Relaxed structures from a DFT study of interstitial Cu in La2O3 (P-3m1)

They can include metastable forms and reference structures, such as a clean host or a free molecule. Learned potentials proposed many of the starting structures, and made any amorphous part.

A periodic cell (CuLa48O72, charge +1), relaxed in r2SCAN:
121
Lattice="-11.8058 -6.8161 0 0 -13.6322 0 -7.8705 0 12.2532" pbc="T T T"
O -5.892 -10.291 0.005
O -11.751 -6.79 0.007
O -0.047 -6.796 0.005
O -5.888 -3.421 0.209
La -11.786 -18.185 1.509
La -5.893 -14.819 1.532
La -11.812 -11.367 1.505
La -7.856 -11.374 1.504
La -3.937 -11.38 1.508
La -5.898 -7.991 1.55
La -9.827 -7.944 1.504
La -1.967 -7.945 1.509
La -7.823 -4.528 1.532
La -3.967 -4.531 1.534
La -9.864 -14.754 1.553
La -1.931 -1.13 1.553
O -11.812 -15.909 2.164
O -7.901 -15.888 2.181
O -9.839 -12.491 2.159
O -5.896 -12.521 2.156
O -1.953 -12.495 2.163
O -11.786 -9.092 2.158
O -7.869 -9.104 2.157
O -3.925 -9.107 2.163
O -9.816 -5.673 2.158
O -5.897 -5.729 2.191
O -1.974 -5.68 2.159
O -3.893 -2.259 2.19
O -11.807 -11.363 3.944
O -7.862 -11.372 3.942
O -9.827 -7.95 3.943
O -11.794 -18.179 3.958
O -13.773 -14.771 3.959
O -9.849 -14.756 3.979
O -5.897 -14.795 3.962
O -3.93 -11.374 3.958
O -13.745 -7.95 3.981
O -5.903 -7.982 3.98
O -7.846 -4.538 3.963
O -3.947 -4.54 3.966
La -13.76 -19.314 4.614
La -11.805 -15.908 4.613
La -7.868 -15.907 4.629
La -13.777 -12.489 4.606
La -9.838 -12.478 4.622
La -5.903 -12.517 4.605
La -11.778 -9.098 4.621
La -7.882 -9.109 4.621
La -3.929 -9.102 4.612
La -9.817 -5.681 4.607
La -5.898 -5.691 4.633
La -3.925 -2.276 4.633
O -13.766 -17.045 6.117
O -15.734 -13.628 6.13
O -11.818 -13.618 6.132
O -7.841 -13.625 6.137
O -13.766 -10.255 6.139
O -5.908 -10.254 6.134
O -9.833 -10.231 6.094
O -11.774 -6.82 6.132
O -7.887 -6.81 6.137
O -9.821 -3.416 6.13
O -5.899 -3.411 6.137
O -3.94 -0.01 6.132
La -15.738 -18.187 7.589
La -13.771 -14.768 7.586
La -9.819 -14.763 7.633
La -15.742 -11.383 7.639
La -11.807 -11.388 7.639
La -7.844 -11.362 7.64
La -13.763 -7.974 7.633
La -5.916 -7.951 7.633
La -9.848 -7.941 7.639
La -11.794 -4.548 7.594
La -7.878 -4.535 7.639
La -5.877 -1.138 7.641
O -15.76 -15.899 8.282
O -11.778 -15.892 8.283
O -13.774 -12.552 8.338
O -9.818 -12.483 8.291
O -5.851 -12.481 8.338
O -15.735 -9.116 8.3
O -11.791 -9.119 8.293
O -7.891 -9.092 8.292
O -13.764 -5.713 8.282
O -9.871 -5.657 8.335
O -5.916 -5.672 8.297
O -7.844 -2.267 8.299
Cu -13.792 -17.023 9.634
O -15.56 -18.082 10.096
O -13.771 -14.973 10.098
O -17.783 -14.732 10.073
O -9.76 -14.729 10.074
O -15.729 -11.405 10.089
O -11.812 -11.407 10.087
O -7.825 -11.357 10.087
O -13.763 -8.041 10.075
O -17.669 -7.932 10.091
O -9.863 -7.928 10.086
O -11.963 -4.451 10.092
O -7.903 -4.532 10.089
La -17.652 -19.29 10.744
La -13.769 -12.559 10.744
La -17.748 -12.465 10.743
La -9.792 -12.466 10.741
La -15.74 -9.146 10.746
La -11.789 -9.148 10.743
La -7.921 -9.079 10.742
La -9.878 -5.657 10.742
La -7.813 -2.255 10.745
La -11.633 -15.815 10.849
La -13.76 -5.875 10.848
La -15.915 -15.81 10.859
O -17.695 -17.019 12.213
O -15.76 -13.663 12.213
O -11.784 -13.662 12.218
O -17.701 -10.229 12.209
O -9.832 -10.231 12.206
O -15.701 -6.819 12.219
O -11.824 -6.824 12.219
O -9.846 -3.385 12.218

A periodic cell (CuLa24O36, charge +3), relaxed in r2SCAN:
61
Lattice="7.8705 0 -6.1266 -3.9353 6.8161 -6.1266 3.9353 6.8161 6.1266" pbc="T T T"
O 5.979 5.66 -8.324
O 3.95 9.149 -8.288
O 2.018 5.764 -8.179
La 5.961 7.953 -7.709
La 4.044 4.616 -7.581
La 2.023 8.037 -7.58
O -0.341 6.608 -6.257
O 4.32 6.867 -6.253
O 6.019 10.1 -6.174
O 5.952 3.45 -6.125
O 7.813 6.929 -6.12
O 1.941 7.931 -4.984
La -0.148 8.961 -4.947
La 3.957 9.136 -4.816
La 3.938 2.284 -4.571
La 7.856 2.352 -4.606
La -1.955 5.618 -4.576
La 1.94 5.671 -4.615
La 5.907 5.787 -4.617
La 7.84 9.094 -4.462
La 5.922 12.582 -4.483
O 4.02 11.412 -4.068
O 5.898 1.206 -3.96
O 3.916 4.562 -4.035
O 7.9 4.621 -3.959
O -1.996 7.96 -4.014
O 0.052 4.533 -3.902
O 7.821 11.385 -3.905
O 5.748 8.105 -3.777
Cu 1.558 10.31 -2.905
O 0.334 8.969 -2.46
O 3.106 9.36 -2.451
O 1.948 12.133 -2.329
O 1.978 5.834 -2.23
O 5.882 5.772 -2.21
O 0.032 2.264 -2.083
O 3.894 2.25 -2.064
O 9.861 5.671 -2.08
O 7.876 9.129 -2.074
La 1.935 0.969 -1.584
La 3.942 4.588 -1.571
La 0.041 4.56 -1.477
La 7.799 4.604 -1.545
La 5.929 8 -1.449
La 9.831 7.988 -1.443
La 4.041 11.4 -1.449
La -0.184 11.413 -1.106
La 1.936 7.833 -1.046
O 5.902 3.696 -0.132
O 5.684 10.135 -0.058
O -0.001 13.548 -0.053
O 3.951 6.796 0.032
O 7.763 6.931 -0.037
O 2.032 3.555 0.094
O 1.848 10.168 0.191
La 5.987 5.737 1.317
La 3.927 9.108 1.627
La 2.072 5.589 1.679
O 1.966 7.884 2.209
O 5.912 7.905 2.207
O 4.09 4.317 2.351

A periodic cell (CuLa48O72, charge -1), relaxed in r2SCAN:
121
Lattice="-11.8058 -6.8161 0 0 -13.6322 0 -7.8705 0 12.2532" pbc="T T T"
O -11.809 -20.439 0.013
O -9.841 -17.093 0.042
O -7.838 -13.597 0.029
O -3.943 -13.636 0.018
O -1.981 -10.263 0.036
O -9.813 -10.211 0.015
O -5.928 -10.222 0.013
O -7.879 -6.815 0.018
O -3.987 -6.768 0.011
O -5.9 -3.422 0.023
O -2.028 -3.408 0.009
O -11.81 -13.642 0.075
La -11.803 -18.179 1.506
La -9.855 -14.764 1.483
La -5.914 -14.748 1.514
La -11.819 -11.377 1.49
La -7.874 -11.352 1.511
La -3.925 -11.358 1.515
La -9.842 -7.961 1.523
La -1.964 -7.963 1.493
La -5.916 -7.944 1.525
La -7.894 -4.545 1.53
La -3.969 -4.537 1.527
La -1.983 -1.141 1.514
O -11.809 -15.914 2.168
O -7.878 -15.896 2.158
O -9.844 -12.489 2.159
O -5.9 -12.479 2.179
O -1.965 -12.507 2.179
O -11.82 -9.097 2.152
O -7.875 -9.081 2.193
O -3.945 -9.082 2.159
O -9.843 -5.697 2.198
O -5.928 -5.68 2.202
O -1.994 -5.684 2.153
O -3.954 -2.264 2.183
O -13.77 -14.773 3.935
O -9.854 -14.758 3.93
O -5.913 -14.749 3.946
O -11.827 -11.374 3.926
O -3.922 -11.358 3.948
O -11.805 -18.176 3.973
O -7.882 -11.359 3.968
O -13.789 -7.958 3.95
O -9.854 -7.967 3.965
O -5.906 -7.953 3.962
O -7.888 -4.532 3.976
O -3.954 -4.538 3.976
La -13.772 -19.319 4.614
La -11.807 -15.9 4.606
La -7.884 -15.88 4.603
La -13.79 -12.507 4.6
La -9.857 -12.491 4.6
La -5.899 -12.476 4.612
La -11.822 -9.105 4.613
La -7.873 -9.083 4.64
La -3.941 -9.083 4.624
La -9.841 -5.698 4.634
La -5.924 -5.689 4.641
La -3.955 -2.261 4.616
O -13.782 -17.03 6.116
O -9.826 -16.994 6.125
O -15.711 -13.649 6.093
O -11.812 -13.633 6.111
O -7.887 -13.648 6.11
O -3.944 -13.633 6.112
O -5.872 -10.252 6.086
O -13.767 -10.223 6.109
O -9.905 -10.246 6.099
O -11.836 -6.841 6.112
O -7.875 -6.821 6.051
O -5.939 -3.353 6.114
La -15.754 -18.17 7.629
La -13.789 -14.765 7.631
La -9.859 -14.772 7.636
La -11.812 -11.367 7.631
La -7.883 -11.426 7.616
La -15.702 -11.336 7.62
La -9.864 -7.976 7.646
La -13.78 -7.944 7.631
La -11.842 -4.525 7.627
La -7.868 -4.466 7.592
La -5.902 -1.132 7.631
La -5.939 -7.943 7.686
O -7.889 -9.248 8.208
O -5.8 -5.596 8.22
O -15.734 -15.913 8.286
O -11.818 -15.892 8.297
O -13.769 -12.505 8.297
O -9.863 -12.51 8.3
O -5.898 -12.504 8.292
O -15.748 -9.072 8.289
O -11.84 -9.106 8.292
O -13.791 -5.683 8.289
O -9.932 -5.617 8.25
O -7.877 -2.235 8.297
Cu -7.995 -6.638 9.183
O -15.751 -18.194 10.082
O -13.766 -14.762 10.089
O -9.853 -14.759 10.095
O -11.818 -11.376 10.091
O -7.879 -11.377 10.094
O -15.727 -11.348 10.089
O -17.71 -7.942 10.086
O -13.802 -7.946 10.083
O -11.85 -4.527 10.088
O -7.894 -4.437 10.136
O -17.577 -14.846 10.169
O -9.979 -8.005 10.157
La -17.699 -12.5 10.727
La -15.761 -9.087 10.748
La -7.879 -9.059 10.695
La -17.72 -19.304 10.751
La -15.695 -15.939 10.765
La -11.809 -15.894 10.751
La -13.785 -12.5 10.752
La -9.845 -12.485 10.752
La -11.865 -9.114 10.761
La -13.795 -5.689 10.751
La -9.922 -5.652 10.79
La -7.876 -2.237 10.758

A periodic cell (CuLa48O72, charge +2, atomic moments summing to 0.9 μB), relaxed in r2SCAN:
121
Lattice="-11.8058 -6.8161 0 0 -13.6322 0 -7.8705 0 12.2532" pbc="T T T"
O -11.803 -6.894 0.007
O -11.854 -13.623 0.246
La -9.882 -14.76 1.543
La -5.89 -14.769 1.509
La -3.928 -11.362 1.499
La -9.852 -7.973 1.508
La -5.881 -7.965 1.498
La -7.861 -4.534 1.516
La -1.954 -1.147 1.516
La -11.812 -18.23 1.557
La -11.798 -11.423 1.561
La -7.848 -11.342 1.552
La -1.925 -7.961 1.561
La -3.966 -4.518 1.593
O -5.904 -12.497 2.139
O -9.819 -5.693 2.146
O -11.799 -15.974 2.204
O -7.871 -15.888 2.155
O -9.791 -12.492 2.201
O -1.967 -12.513 2.166
O -11.807 -9.125 2.172
O -7.864 -9.084 2.16
O -3.921 -9.099 2.161
O -5.912 -5.681 2.163
O -2.021 -5.672 2.196
O -3.933 -2.264 2.185
O -5.89 -14.754 3.944
O -3.919 -11.373 3.934
O -5.883 -7.961 3.938
O -11.799 -18.218 3.986
O -13.742 -14.78 3.978
O -9.856 -14.788 3.995
O -11.807 -11.412 3.974
O -7.848 -11.354 3.983
O -13.753 -7.953 3.979
O -9.847 -7.981 3.97
O -7.863 -4.521 3.962
O -3.952 -4.53 4.002
La -13.786 -19.317 4.635
La -7.849 -15.867 4.585
La -9.822 -12.513 4.645
La -5.875 -12.49 4.626
La -11.819 -9.145 4.592
La -7.846 -9.08 4.597
La -3.92 -9.104 4.602
La -9.808 -5.704 4.6
La -5.913 -5.7 4.604
La -3.929 -2.249 4.643
La -11.81 -15.935 4.652
La -13.787 -12.517 4.651
O -7.832 -6.828 6.03
O -15.727 -20.438 6.124
O -15.729 -13.672 6.122
O -7.854 -13.642 6.134
O -9.887 -10.265 6.128
O -13.756 -10.234 6.141
O -5.823 -10.216 6.113
O -5.922 -3.348 6.138
O -13.779 -17.057 6.168
O -11.811 -13.665 6.175
O -11.732 -6.806 6.229
O -9.831 -3.492 6.207
La -9.888 -8.081 7.496
La -5.906 -7.951 7.53
La -7.802 -4.442 7.501
La -9.853 -14.79 7.647
La -15.714 -11.352 7.627
La -11.806 -11.402 7.642
La -7.855 -11.401 7.633
La -13.756 -7.95 7.648
La -5.889 -1.128 7.644
La -15.726 -18.151 7.653
La -13.784 -14.791 7.652
La -11.745 -4.597 7.677
O -7.888 -9.126 8.195
O -5.9 -5.647 8.224
O -11.815 -15.95 8.306
O -13.77 -12.522 8.307
O -9.832 -12.532 8.301
O -5.87 -12.5 8.306
O -15.72 -9.073 8.293
O -11.783 -9.107 8.335
O -13.752 -5.67 8.308
O -7.862 -2.287 8.334
O -15.826 -15.853 8.392
O -9.564 -5.849 8.41
Cu -8.057 -6.721 9.37
O -18.184 -14.504 9.986
O -15.74 -18.152 10.101
O -13.792 -14.782 10.097
O -9.836 -14.82 10.087
O -11.785 -11.367 10.097
O -7.862 -11.444 10.072
O -15.681 -11.327 10.064
O -17.711 -7.981 10.095
O -13.732 -7.946 10.081
O -9.663 -7.889 10.087
O -7.859 -4.724 10.106
O -11.787 -4.569 10.079
La -17.683 -19.356 10.746
La -9.84 -12.56 10.746
La -13.74 -12.495 10.744
La -15.697 -9.058 10.744
La -11.771 -9.087 10.744
La -7.865 -2.32 10.743
La -15.762 -15.887 10.771
La -11.83 -15.905 10.752
La -17.574 -12.384 10.842
La -13.796 -5.677 10.751
La -7.897 -9.278 10.85
La -9.975 -5.616 11.018
O -17.716 -16.975 12.18
O -13.822 -17.009 12.234
O -15.818 -13.661 12.158
O -11.796 -13.659 12.228
O -17.697 -10.246 12.23
O -13.726 -10.193 12.242
O -9.814 -10.231 12.221
O -15.725 -6.817 12.209
O -11.787 -6.822 12.224
O -9.856 -3.446 12.24

A periodic cell (CuLa48O72, charge +2, atomic moments summing to 0.9 μB), relaxed in r2SCAN:
121
Lattice="-11.8058 -6.8161 0 0 -13.6322 0 -7.8705 0 12.2532" pbc="T T T"
O -5.889 -10.221 0.03
La -11.781 -18.196 1.489
La -9.817 -14.758 1.5
La -5.883 -14.776 1.501
La -11.792 -11.371 1.487
La -7.873 -11.384 1.492
La -3.918 -11.382 1.502
La -9.84 -7.967 1.499
La -1.933 -7.944 1.475
La -7.888 -4.508 1.541
La -3.871 -4.5 1.549
La -1.946 -1.118 1.511
La -5.896 -8.112 1.63
O -5.876 -5.745 1.982
O -11.772 -15.921 2.116
O -9.838 -12.505 2.141
O -5.895 -12.511 2.145
O -11.813 -9.098 2.137
O -7.854 -15.897 2.168
O -1.942 -12.484 2.157
O -7.886 -9.127 2.198
O -3.888 -9.122 2.182
O -9.811 -5.687 2.165
O -1.951 -5.665 2.158
O -3.909 -2.257 2.173
O -9.816 -14.768 3.935
O -5.884 -14.779 3.949
O -13.739 -14.739 3.899
O -11.794 -11.356 3.941
O -7.874 -11.377 3.944
O -13.759 -7.932 3.948
O -7.817 -4.551 3.933
O -3.939 -4.544 3.944
O -11.767 -18.181 3.963
O -3.933 -11.377 3.976
O -9.84 -7.967 3.951
O -5.892 -7.983 3.974
La -13.748 -19.301 4.599
La -11.8 -15.885 4.569
La -7.852 -15.898 4.62
La -13.751 -12.494 4.608
La -9.842 -12.504 4.606
La -5.923 -12.517 4.574
La -11.812 -9.095 4.61
La -7.889 -9.114 4.643
La -3.86 -9.081 4.611
La -9.788 -5.708 4.58
La -5.876 -5.702 4.604
La -3.912 -2.261 4.631
O -13.756 -16.939 6.009
O -11.796 -13.627 6.103
O -7.86 -13.645 6.119
O -5.912 -10.254 6.138
O -13.761 -10.198 6.121
O -9.828 -10.218 6.124
O -15.729 -6.819 6.143
O -11.779 -6.8 6.136
O -7.844 -6.809 6.104
O -3.918 -6.817 6.096
O -9.793 -3.419 6.114
O -5.878 -3.418 6.132
La -15.863 -18.167 7.438
La -11.648 -4.522 7.433
La -13.751 -14.785 7.609
La -9.812 -14.754 7.624
La -15.712 -11.359 7.627
La -11.805 -11.356 7.63
La -7.879 -11.362 7.63
La -9.831 -7.955 7.623
La -5.89 -7.949 7.618
La -7.819 -4.542 7.622
La -5.883 -1.143 7.625
La -13.757 -7.898 7.669
O -13.751 -5.501 8.108
O -15.731 -15.938 8.27
O -11.774 -15.931 8.273
O -13.758 -12.516 8.289
O -9.833 -12.487 8.291
O -5.886 -12.485 8.294
O -15.695 -9.079 8.299
O -11.818 -9.077 8.298
O -7.864 -9.087 8.277
O -9.819 -5.662 8.285
O -5.875 -5.683 8.29
O -7.848 -2.273 8.285
Cu -13.752 -17.815 9.483
O -15.533 -18.197 10.009
O -11.971 -4.556 10.008
O -17.711 -14.765 10.067
O -13.754 -14.821 10.067
O -9.803 -14.753 10.07
O -15.719 -11.375 10.081
O -11.801 -11.374 10.078
O -7.828 -11.363 10.08
O -17.692 -7.945 10.058
O -13.755 -7.899 10.123
O -9.824 -7.943 10.053
O -7.872 -4.544 10.077
La -17.654 -19.309 10.707
La -17.711 -12.492 10.727
La -13.76 -12.523 10.726
La -9.806 -12.482 10.734
La -15.745 -9.116 10.73
La -11.769 -9.12 10.733
La -7.873 -9.082 10.718
La -9.85 -5.671 10.699
La -7.842 -2.265 10.724
La -15.769 -15.861 10.761
La -11.738 -15.857 10.763
La -13.751 -5.978 11.367
O -17.598 -17.086 12.205
O -15.733 -13.67 12.225
O -11.784 -13.66 12.233
O -17.686 -10.219 12.226
O -9.828 -10.228 12.21
O -15.776 -6.881 12.228
O -11.721 -6.87 12.22
O -19.625 -6.8 12.241
O -7.897 -6.803 12.221
O -13.759 -3.417 12.204
O -9.902 -3.433 12.197

A periodic cell (CuLa24O36, charge +2, atomic moments summing to 1 μB), relaxed in r2SCAN:
61
Lattice="7.8705 0 -6.1266 -3.9353 6.8161 -6.1266 3.9353 6.8161 6.1266" pbc="T T T"
O 1.968 5.684 -8.334
O 3.935 9.069 -8.328
O 5.856 5.671 -8.189
La 3.916 4.541 -7.686
La 1.907 7.963 -7.7
La 5.764 7.944 -7.481
O -0.025 6.878 -6.367
O 5.904 10.166 -6.208
O 5.995 3.34 -6.087
O 1.893 3.483 -6.068
O 3.879 6.862 -6.129
O 7.844 6.776 -5.953
La 0.006 9.205 -4.871
La -2.146 5.628 -4.755
La 2.073 5.691 -4.802
La 5.853 12.506 -4.655
La 7.897 2.239 -4.589
La 3.944 2.277 -4.647
La 5.948 5.677 -4.589
La 7.835 9.035 -4.589
La 3.861 9.086 -4.587
O 5.891 1.134 -3.981
O 3.923 4.577 -3.985
O 1.863 7.932 -4.027
O 5.851 7.954 -3.95
O 7.807 11.325 -3.975
O 3.895 11.378 -4.002
O 7.889 4.517 -3.921
O -0.042 4.986 -3.894
O -1.75 7.795 -3.912
Cu 0.013 6.933 -3.138
O 3.898 2.348 -2.214
O 0 2.37 -2.232
O 5.881 5.683 -2.165
O 1.816 5.833 -2.18
O 0.01 8.772 -2.219
O 3.936 9.125 -2.183
O 1.874 12.475 -2.203
O 9.861 5.682 -2.138
O 7.873 9.078 -2.143
La 1.961 1.125 -1.573
La 3.869 4.614 -1.597
La -0.046 11.244 -1.591
La 3.91 11.436 -1.565
La 7.855 4.54 -1.503
La 5.901 7.951 -1.507
La 9.862 7.969 -1.514
La -0.051 4.523 -1.365
La 2.104 8.022 -1.352
O 0.028 0.049 0.042
O 1.945 3.402 0.003
O 5.843 3.441 -0.018
O 7.851 6.821 0.001
O 3.925 6.872 -0.034
O 1.962 10.249 -0.009
La 1.938 5.717 1.547
La 5.866 5.706 1.476
La 3.96 9.209 1.542
O 5.872 7.984 2.124
O 3.898 4.502 2.167
O 2.009 7.998 2.156

A periodic cell (CuLa48O72, charge +2, atomic moments summing to 0.9 μB), relaxed in r2SCAN:
121
Lattice="-11.8058 -6.8161 0 0 -13.6322 0 -7.8705 0 12.2532" pbc="T T T"
O -9.825 -17.081 0.038
O -11.789 -13.644 0.046
O -7.856 -13.582 0.009
O -3.952 -13.622 0.02
O -1.923 -10.236 0.021
O -9.785 -10.186 0.068
O -5.952 -10.16 0.074
O -11.779 -6.812 0.062
La -5.77 -7.948 1.349
La -7.828 -4.433 1.294
La -10 -8.029 1.413
La -11.763 -18.205 1.517
La -9.837 -14.749 1.505
La -5.919 -14.731 1.508
La -11.814 -11.399 1.508
La -3.922 -11.354 1.51
La -7.86 -11.295 1.506
La -1.925 -7.968 1.506
La -3.933 -4.536 1.498
La -2.01 -1.135 1.508
O -5.942 -5.696 2.079
O -11.779 -15.935 2.17
O -7.874 -15.937 2.193
O -9.799 -12.483 2.155
O -5.919 -12.462 2.165
O -1.958 -12.482 2.159
O -11.873 -9.127 2.181
O -3.931 -9.07 2.189
O -9.607 -5.839 2.208
O -1.971 -5.692 2.161
O -3.967 -2.258 2.165
O -7.887 -8.656 2.251
Cu -7.839 -6.729 3.005
O -11.785 -18.203 3.915
O -9.818 -14.785 3.948
O -11.785 -11.379 3.948
O -7.868 -11.282 3.895
O -3.955 -11.326 3.945
O -6.043 -7.805 3.946
O -7.84 -4.882 3.881
O -3.895 -4.511 3.927
O -13.77 -14.779 3.955
O -5.946 -14.762 3.953
O -13.791 -7.933 3.95
O -9.879 -7.966 4.063
La -13.804 -19.292 4.609
La -7.881 -15.97 4.592
La -11.805 -15.912 4.603
La -13.742 -12.498 4.606
La -9.815 -12.507 4.602
La -5.913 -12.488 4.605
La -11.84 -9.107 4.622
La -3.97 -9.053 4.599
La -3.945 -2.228 4.606
La -5.745 -5.605 4.747
La -7.912 -9.124 4.762
La -9.949 -5.702 4.77
O -9.796 -3.462 6.045
O -13.79 -17.029 6.097
O -11.788 -13.636 6.112
O -7.886 -13.641 6.099
O -3.955 -13.609 6.071
O -9.803 -10.28 6.143
O -13.76 -10.214 6.127
O -5.918 -10.179 6.089
O -11.851 -6.775 6.134
O -3.927 -6.795 6.069
O -5.948 -3.42 6.051
O -7.898 -6.852 6.272
La -15.753 -18.151 7.604
La -13.753 -14.758 7.607
La -9.842 -14.755 7.625
La -11.789 -11.365 7.63
La -13.763 -7.947 7.61
La -5.931 -1.126 7.61
La -7.887 -11.378 7.667
La -15.693 -11.331 7.669
La -9.815 -7.949 7.663
La -5.929 -7.937 7.66
La -7.874 -4.578 7.66
La -11.842 -4.543 7.662
O -15.736 -15.87 8.259
O -11.795 -15.905 8.273
O -13.763 -12.49 8.288
O -9.843 -12.508 8.318
O -5.896 -12.498 8.263
O -15.757 -9.058 8.258
O -11.789 -9.091 8.275
O -7.865 -9.113 8.317
O -13.806 -5.676 8.277
O -9.865 -5.668 8.303
O -5.866 -5.658 8.286
O -7.893 -2.29 8.275
O -15.749 -18.122 10.052
O -17.711 -14.753 10.098
O -9.839 -14.762 10.093
O -13.762 -14.746 10.058
O -7.871 -11.373 10.1
O -15.722 -11.332 10.089
O -11.803 -11.349 10.102
O -17.754 -7.969 10.059
O -13.74 -7.963 10.055
O -9.817 -7.95 10.091
O -7.857 -4.559 10.109
O -11.824 -4.535 10.085
La -17.682 -19.328 10.698
La -15.721 -15.861 10.678
La -11.81 -15.897 10.738
La -17.681 -12.493 10.743
La -13.765 -12.492 10.74
La -11.774 -9.084 10.698
La -15.745 -9.032 10.707
La -13.806 -5.685 10.693
La -7.909 -2.287 10.701
La -9.841 -12.49 10.76
La -7.862 -9.101 10.76
La -9.855 -5.672 10.751
O -15.721 -6.769 12.039
O -13.804 -16.992 12.242
O -11.78 -6.835 12.245
O -9.875 -3.424 12.238

A periodic cell (CuLa24O36, atomic moments summing to 0.7 μB), relaxed in r2SCAN:
61
Lattice="7.8705 0 -6.1266 -3.9353 6.8161 -6.1266 3.9353 6.8161 6.1266" pbc="T T T"
O 5.895 5.624 -8.274
O 1.942 5.664 -8.271
O 3.891 9.067 -8.265
La 3.926 4.519 -7.67
La 5.898 7.935 -7.656
La 1.902 7.951 -7.629
O 5.895 3.334 -6.167
O -0.062 6.84 -6.233
O 1.99 3.416 -6.105
O 3.931 6.758 -6.105
O 5.848 10.247 -6.113
O 7.803 13.59 -6.115
O 7.825 6.84 -6.033
La 2.068 5.637 -4.745
La -2.055 5.653 -4.684
La 3.892 2.249 -4.628
La 7.796 2.228 -4.581
La 5.887 5.709 -4.613
La -0.039 9.036 -4.59
La 3.922 9.106 -4.633
La 7.837 9.069 -4.637
La 5.853 12.477 -4.615
O -0.004 4.54 -3.987
O 3.937 4.528 -3.962
O 7.825 4.516 -3.988
O -2.086 7.971 -3.987
O 2.012 7.966 -4.011
O 7.828 11.35 -3.96
O 3.881 11.37 -3.955
O 5.838 1.106 -3.931
O 5.861 7.957 -3.948
Cu 0.085 6.395 -3.053
O -0.04 2.221 -2.182
O 3.892 2.28 -2.192
O 1.905 5.655 -2.158
O 5.865 5.687 -2.175
O 9.768 5.671 -2.204
O 3.912 9.106 -2.157
O 7.833 9.068 -2.188
O 1.914 12.489 -2.187
O -0.028 9.178 -2.13
La 1.958 1.12 -1.519
La 3.89 4.542 -1.511
La 7.817 4.528 -1.517
La 5.865 7.95 -1.511
La 9.778 7.921 -1.519
La 1.949 7.972 -1.514
La -0.065 11.387 -1.526
La 3.886 11.378 -1.521
La -0.036 4.358 -1.343
O 1.893 3.374 -0.058
O 5.852 3.426 -0.034
O 3.889 6.819 -0.023
O 7.842 6.81 -0.012
O 1.944 10.245 0.022
La 1.918 5.693 1.498
La 5.842 5.666 1.494
La 3.901 9.1 1.505
O 3.875 4.533 2.131
O 5.866 7.941 2.148
O 1.942 7.954 2.158

A periodic cell (CuLa24O36, charge +2, net moment 1 μB), relaxed in HSE06:
61
Lattice="7.8705 0 -6.1266 -3.9353 6.8161 -6.1266 3.9353 6.8161 6.1266" pbc="T T T"
O 1.916 5.66 -8.254
O 5.876 5.656 -8.307
O 3.933 9.06 -8.324
La 3.925 4.499 -7.666
La 2.031 7.91 -7.694
La 5.818 7.92 -7.559
O 3.874 6.836 -6.166
O 5.931 10.178 -6.22
O 5.92 3.339 -6.121
O 7.881 6.734 -6.08
O -3.905 6.808 -6.101
O -0.029 6.888 -5.742
La 0.007 9.492 -5.278
La -2.066 5.59 -4.669
La 1.984 5.593 -4.722
La 5.965 5.65 -4.654
La 3.97 2.238 -4.641
La 7.897 2.248 -4.617
La 3.876 9.044 -4.603
La 7.847 9.052 -4.617
La 5.89 12.473 -4.633
O -0.031 4.515 -4.005
O 3.96 4.512 -4.014
O 1.838 7.941 -3.986
O 5.869 7.939 -4.012
O 3.95 11.317 -3.96
O 5.897 1.113 -3.939
O 7.881 4.505 -3.942
O -1.884 7.907 -3.947
O 7.809 11.316 -3.946
Cu -0.021 7.511 -3.684
O 1.938 5.7 -2.279
O 0.01 2.253 -2.187
O 5.941 5.693 -2.24
O 9.869 5.66 -2.18
O -0.018 8.863 -2.233
O 3.914 9.054 -2.204
O 7.875 9.053 -2.185
O 1.98 12.469 -2.157
O 3.935 2.296 -1.9
La 3.94 4.7 -1.687
La -0.011 4.537 -1.555
La -0.014 11.233 -1.612
La 3.916 11.271 -1.558
La 1.893 1.087 -1.547
La 7.896 4.526 -1.533
La 5.912 7.942 -1.548
La 9.848 7.936 -1.531
La 2.013 7.93 -1.434
O 3.949 6.815 -0.11
O 1.894 10.179 -0.079
O 1.901 3.498 0.013
O 5.97 3.517 0.008
O 7.873 6.815 0.036
O 5.905 10.189 -0.01
La 1.921 5.697 1.518
La 5.97 5.707 1.499
La 3.956 9.076 1.519
O 3.957 4.561 2.098
O 1.979 7.959 2.14
O 5.939 7.963 2.196

A periodic cell (CuLa24O36, charge +1), relaxed in HSE06:
61
Lattice="7.8705 0 -6.1266 -3.9353 6.8161 -6.1266 3.9353 6.8161 6.1266" pbc="T T T"
O 3.949 6.82 -12.216
O 1.96 5.661 -8.32
O 3.947 9.067 -8.335
O 5.854 5.664 -8.234
La 3.913 4.534 -7.682
La 1.923 7.926 -7.661
La 5.87 7.969 -7.601
O -0.017 6.833 -6.344
O 5.973 3.331 -6.11
O 1.939 3.456 -6.091
O 3.863 6.83 -6.082
O 7.858 6.833 -6.075
O 1.928 10.211 -6.09
O 5.777 10.207 -6.118
La -2.148 5.592 -4.726
La 2.115 5.605 -4.726
La -0.021 9.293 -4.726
La 3.969 2.244 -4.631
La 7.885 2.241 -4.607
La 5.94 5.679 -4.605
La 3.863 9.093 -4.605
La 7.815 9.059 -4.604
La 5.826 12.486 -4.63
O 5.91 1.116 -3.957
O 3.996 4.533 -3.974
O 7.884 4.531 -3.965
O 5.849 7.951 -3.961
O 7.792 11.316 -3.968
O 3.878 11.369 -3.957
O -0.015 4.777 -3.942
O -1.796 7.848 -3.942
O 1.758 7.861 -3.942
Cu -0.019 6.832 -3.544
O -0.001 2.332 -2.209
O 3.941 2.312 -2.199
O 5.913 5.697 -2.159
O 9.806 5.715 -2.16
O 3.871 9.094 -2.207
O 7.844 9.077 -2.156
O 1.917 12.52 -2.195
O 1.991 5.681 -2.119
O -0.028 9.145 -2.118
La 3.939 4.567 -1.555
La -0.036 11.389 -1.557
La 1.999 1.153 -1.534
La -0.008 4.545 -1.474
La 7.871 4.527 -1.525
La 1.957 7.976 -1.474
La 5.849 7.968 -1.521
La 9.843 7.994 -1.521
La 3.894 11.417 -1.535
O 1.985 3.38 0.028
O 3.939 6.942 0.007
O 1.971 10.284 0.042
O 7.855 6.826 0.064
La 1.934 5.751 1.521
La 5.897 5.758 1.496
La 3.938 9.156 1.521
O 3.901 4.641 2.154
O 1.96 8.006 2.167
O 5.899 8.002 2.168
